Relaxed structures: TiPtSSe3

Biaxial strain was applied to TiPtSSe3 in the (100) plane. Positive strain is tensile. Indices refer to the conventional cell of the ordered crystal (Pm). The atoms and the rest of the lattice relaxed, so that the only stress is the imposed one.

TiPtSSe3 (Pm), relaxed in rVV10 (our DFT code):
{"group": "Pm", "cell": {"a": 5.854, "b": 3.65, "c": 6.07, "beta": 90.38}, "sites": [["Pt", "1b", 0.0079, 0.5, 0.5268], ["S", "1a", 0.261, 0, 0.6649], ["Se", "1a", 0.7775, 0, 0.3399], ["Se", "1b", 0.2424, 0.5, 0.1686], ["Se", "1b", 0.712, 0.5, 0.8513], ["Ti", "1a", 0.9992, 0, 0.9484]]}

TiPtSSe3 (Pm), relaxed in BEEF-vdW (VASP):
{"group": "Pm", "cell": {"a": 6.035, "b": 3.623, "c": 6.374, "beta": 91.02}, "sites": [["Pt", "1b", 0.4733, 0.5, 0.0089], ["S", "1a", 0.3394, 0, 0.2405], ["Se", "1a", 0.6532, 0, 0.7984], ["Se", "1b", 0.146, 0.5, 0.7348], ["Se", "1b", 0.8369, 0.5, 0.2199], ["Ti", "1a", 0.0512, 0, 0.9975]]}

TiPtSSe3 (Pm), relaxed in HSE06+D3(BJ) (VASP):
{"group": "Pm", "cell": {"a": 5.619, "b": 3.538, "c": 5.854, "beta": 90.71}, "sites": [["Pt", "1b", 0.0084, 0.5, 0.5266], ["S", "1a", 0.266, 0, 0.664], ["Se", "1a", 0.7735, 0, 0.3399], ["Se", "1b", 0.2471, 0.5, 0.1716], ["Se", "1b", 0.7062, 0.5, 0.8471], ["Ti", "1a", 0.9988, 0, 0.9508]]}

TiPtSSe3 (Pm), relaxed in optB88-vdW (CP2K):
{"group": "Pm", "cell": {"a": 5.956, "b": 3.629, "c": 6.033, "beta": 90.34}, "sites": [["Pt", "1b", 0.0086, 0.5, 0.5277], ["S", "1a", 0.2568, 0, 0.6645], ["Se", "1a", 0.7807, 0, 0.3411], ["Se", "1b", 0.2378, 0.5, 0.1681], ["Se", "1b", 0.7173, 0.5, 0.8495], ["Ti", "1a", 0.9987, 0, 0.949]]}

TiPtSSe3 (Pm), -0.75% biaxial strain in the (100) plane, relaxed in r2SCAN+D3(BJ) (our DFT code):
{"group": "Pm", "cell": {"a": 5.911, "b": 3.556, "c": 5.929, "beta": 90.39}, "sites": [["Pt", "1b", 0.5268, 0.5, 0.0083], ["S", "1a", 0.6636, 0, 0.2559], ["Se", "1a", 0.3421, 0, 0.7823], ["Se", "1b", 0.1702, 0.5, 0.2366], ["Se", "1b", 0.8468, 0.5, 0.7185], ["Ti", "1a", 0.9506, 0, 0.9983]]}

TiPtSSe3 (Pm), -0.75% biaxial strain in the (100) plane, relaxed in rVV10 (our DFT code):
{"group": "Pm", "cell": {"a": 5.906, "b": 3.622, "c": 6.025, "beta": 90.33}, "sites": [["Pt", "1b", 0.0081, 0.5, 0.5276], ["S", "1a", 0.2613, 0, 0.665], ["Se", "1a", 0.7778, 0, 0.3399], ["Se", "1b", 0.2417, 0.5, 0.1681], ["Se", "1b", 0.7122, 0.5, 0.8515], ["Ti", "1a", 0.9989, 0, 0.9479]]}

TiPtSSe3 (Pm), -0.75% biaxial strain in the (100) plane, relaxed in BEEF-vdW (VASP):
{"group": "Pm", "cell": {"a": 5.99, "b": 3.596, "c": 6.425, "beta": 91.11}, "sites": [["Pt", "1b", 0.4725, 0.5, 0.009], ["S", "1a", 0.3395, 0, 0.2408], ["Se", "1a", 0.6533, 0, 0.7984], ["Se", "1b", 0.1454, 0.5, 0.7349], ["Se", "1b", 0.8376, 0.5, 0.2195], ["Ti", "1a", 0.0517, 0, 0.9973]]}

TiPtSSe3 (Pm), -0.75% biaxial strain in the (100) plane, relaxed in HSE06+D3(BJ) (VASP):
{"group": "Pm", "cell": {"a": 5.657, "b": 3.512, "c": 5.811, "beta": 90.68}, "sites": [["Pt", "1b", 0.0086, 0.5, 0.5273], ["S", "1a", 0.2665, 0, 0.6643], ["Se", "1a", 0.7733, 0, 0.3399], ["Se", "1b", 0.2469, 0.5, 0.1713], ["Se", "1b", 0.7063, 0.5, 0.8468], ["Ti", "1a", 0.9984, 0, 0.9504]]}

TiPtSSe3 (Pm), +0.75% biaxial strain in the (100) plane, relaxed in r2SCAN+D3(BJ) (our DFT code):
{"group": "Pm", "cell": {"a": 5.841, "b": 3.61, "c": 6.0, "beta": 90.5}, "sites": [["Pt", "1b", 0.008, 0.5, 0.5251], ["S", "1a", 0.2546, 0, 0.6633], ["Se", "1a", 0.7824, 0, 0.3425], ["Se", "1b", 0.2373, 0.5, 0.1714], ["Se", "1b", 0.7188, 0.5, 0.846], ["Ti", "1a", 0.999, 0, 0.9518]]}

TiPtSSe3 (Pm), +0.75% biaxial strain in the (100) plane, relaxed in rVV10 (our DFT code):
{"group": "Pm", "cell": {"a": 5.805, "b": 3.677, "c": 6.116, "beta": 90.48}, "sites": [["Pt", "1b", 0.0077, 0.5, 0.526], ["S", "1a", 0.2605, 0, 0.6649], ["Se", "1a", 0.7773, 0, 0.3399], ["Se", "1b", 0.2431, 0.5, 0.1693], ["Se", "1b", 0.7119, 0.5, 0.851], ["Ti", "1a", 0.9995, 0, 0.9489]]}

TiPtSSe3 (Pm), +0.75% biaxial strain in the (100) plane, relaxed in BEEF-vdW (VASP):
{"group": "Pm", "cell": {"a": 6.08, "b": 3.651, "c": 6.324, "beta": 90.71}, "sites": [["Pt", "1b", 0.4741, 0.5, 0.0088], ["S", "1a", 0.3383, 0, 0.24], ["Se", "1a", 0.654, 0, 0.7984], ["Se", "1b", 0.1476, 0.5, 0.7347], ["Se", "1b", 0.8353, 0.5, 0.2203], ["Ti", "1a", 0.0507, 0, 0.9978]]}

TiPtSSe3 (Pm), +0.75% biaxial strain in the (100) plane, relaxed in HSE06+D3(BJ) (VASP):
{"group": "Pm", "cell": {"a": 5.578, "b": 3.565, "c": 5.899, "beta": 90.74}, "sites": [["Pt", "1b", 0.0082, 0.5, 0.5257], ["S", "1a", 0.2651, 0, 0.6637], ["Se", "1a", 0.7737, 0, 0.3402], ["Se", "1b", 0.2474, 0.5, 0.172], ["Se", "1b", 0.7065, 0.5, 0.8469], ["Ti", "1a", 0.9991, 0, 0.9514]]}

TiPtSSe3 (Pm), +1.5% biaxial strain in the (100) plane, relaxed in r2SCAN+D3(BJ) (our DFT code):
{"group": "Pm", "cell": {"a": 5.796, "b": 3.637, "c": 6.045, "beta": 90.57}, "sites": [["Pt", "1b", 0.0078, 0.5, 0.5242], ["S", "1a", 0.2539, 0, 0.6632], ["Se", "1a", 0.7822, 0, 0.3426], ["Se", "1b", 0.2377, 0.5, 0.172], ["Se", "1b", 0.719, 0.5, 0.8456], ["Ti", "1a", 0.9994, 0, 0.9525]]}

TiPtSSe3 (Pm), +1.5% biaxial strain in the (100) plane, relaxed in rVV10 (our DFT code):
{"group": "Pm", "cell": {"a": 5.757, "b": 3.704, "c": 6.162, "beta": 90.56}, "sites": [["Pt", "1b", 0.0074, 0.5, 0.5252], ["S", "1a", 0.2599, 0, 0.6649], ["Se", "1a", 0.777, 0, 0.3399], ["Se", "1b", 0.2439, 0.5, 0.1699], ["Se", "1b", 0.7119, 0.5, 0.8506], ["Ti", "1a", 0.9999, 0, 0.9495]]}

TiPtSSe3 (Pm), +1.5% biaxial strain in the (100) plane, relaxed in BEEF-vdW (VASP):
{"group": "Pm", "cell": {"a": 6.125, "b": 3.678, "c": 6.271, "beta": 90.58}, "sites": [["Pt", "1b", 0.475, 0.5, 0.0086], ["S", "1a", 0.338, 0, 0.2396], ["Se", "1a", 0.6541, 0, 0.7981], ["Se", "1b", 0.1483, 0.5, 0.7347], ["Se", "1b", 0.8344, 0.5, 0.2209], ["Ti", "1a", 0.0501, 0, 0.9981]]}

TiPtSSe3 (Pm), +1.5% biaxial strain in the (100) plane, relaxed in HSE06+D3(BJ) (VASP):
{"group": "Pm", "cell": {"a": 5.539, "b": 3.591, "c": 5.943, "beta": 90.79}, "sites": [["Pt", "1b", 0.008, 0.5, 0.5248], ["S", "1a", 0.2643, 0, 0.6636], ["Se", "1a", 0.7737, 0, 0.3404], ["Se", "1b", 0.2476, 0.5, 0.1725], ["Se", "1b", 0.7069, 0.5, 0.8465], ["Ti", "1a", 0.9995, 0, 0.9521]]}

TiPtSSe3 (Pm), +1.5% biaxial strain in the (100) plane, relaxed in optB88-vdW (CP2K):
{"group": "Pm", "cell": {"a": 5.855, "b": 3.684, "c": 6.123, "beta": 90.47}, "sites": [["Pt", "1b", 0.0082, 0.5, 0.5261], ["S", "1a", 0.256, 0, 0.6644], ["Se", "1a", 0.7801, 0, 0.3413], ["Se", "1b", 0.2392, 0.5, 0.1693], ["Se", "1b", 0.7171, 0.5, 0.8488], ["Ti", "1a", 0.9994, 0, 0.9501]]}

TiPtSSe3 (Pm), +1.5% biaxial strain in the (100) plane, other dimensions held, relaxed in r2SCAN+D3(BJ) (our DFT code):
{"group": "Pm", "cell": {"a": 5.883, "b": 3.637, "c": 6.045, "beta": 90.45}, "sites": [["Pt", "1b", 0.0079, 0.5, 0.5241], ["S", "1a", 0.2509, 0, 0.6631], ["Se", "1a", 0.7853, 0, 0.3434], ["Se", "1b", 0.2344, 0.5, 0.1714], ["Se", "1b", 0.7225, 0.5, 0.8455], ["Ti", "1a", 0.9991, 0, 0.9524]]}

TiPtSSe3 (Pm), +1.5% biaxial strain in the (100) plane, other dimensions held, relaxed in rVV10 (our DFT code):
{"group": "Pm", "cell": {"a": 5.855, "b": 3.704, "c": 6.162, "beta": 90.41}, "sites": [["Pt", "1b", 0.0075, 0.5, 0.525], ["S", "1a", 0.2565, 0, 0.6648], ["Se", "1a", 0.7803, 0, 0.3408], ["Se", "1b", 0.2401, 0.5, 0.1693], ["Se", "1b", 0.7159, 0.5, 0.8504], ["Ti", "1a", 0.9997, 0, 0.9496]]}

TiPtSSe3 (Pm), +1.5% biaxial strain in the (100) plane, other dimensions held, relaxed in BEEF-vdW (VASP):
{"group": "Pm", "cell": {"a": 6.125, "b": 3.678, "c": 6.376, "beta": 90.85}, "sites": [["Pt", "1b", 0.4751, 0.5, 0.0085], ["S", "1a", 0.339, 0, 0.2359], ["Se", "1a", 0.653, 0, 0.8013], ["Se", "1b", 0.1474, 0.5, 0.7389], ["Se", "1b", 0.8354, 0.5, 0.2173], ["Ti", "1a", 0.0501, 0, 0.9981]]}

TiPtSSe3 (Pm), +1.5% biaxial strain in the (100) plane, other dimensions held, relaxed in HSE06+D3(BJ) (VASP):
{"group": "Pm", "cell": {"a": 5.618, "b": 3.591, "c": 5.943, "beta": 90.69}, "sites": [["Pt", "1b", 0.0084, 0.5, 0.5249], ["S", "1a", 0.2615, 0, 0.6638], ["Se", "1a", 0.777, 0, 0.3412], ["Se", "1b", 0.2445, 0.5, 0.1719], ["Se", "1b", 0.71, 0.5, 0.8463], ["Ti", "1a", 0.9986, 0, 0.9519]]}
